Relaxed structures: InGaAsSb

Films of InGaAsSb with (11-20) faces were cut to different thicknesses. Each has the bulk's composition, and bare surfaces. Indices refer to the conventional cell of the ordered crystal (P3m1). The in-plane lattice was held at the bulk's, and all atoms relaxed.

The (11-20) surface of InGaAsSb (P3m1), 4.3 Å film, relaxed in LDA (Quantum ESPRESSO):
8
Lattice="7.0761 0 0 0 7.3531 0 0 0 15.1265" pbc="T T F"
Sb 5.867 6.289 6.003
As 2.512 1.087 6.533
Ga 3.568 6.383 7.201
In 0.083 0.947 7.382
In 0.083 4.624 7.745
Ga 3.568 2.706 7.925
As 2.512 4.764 8.594
Sb 5.867 2.612 9.123
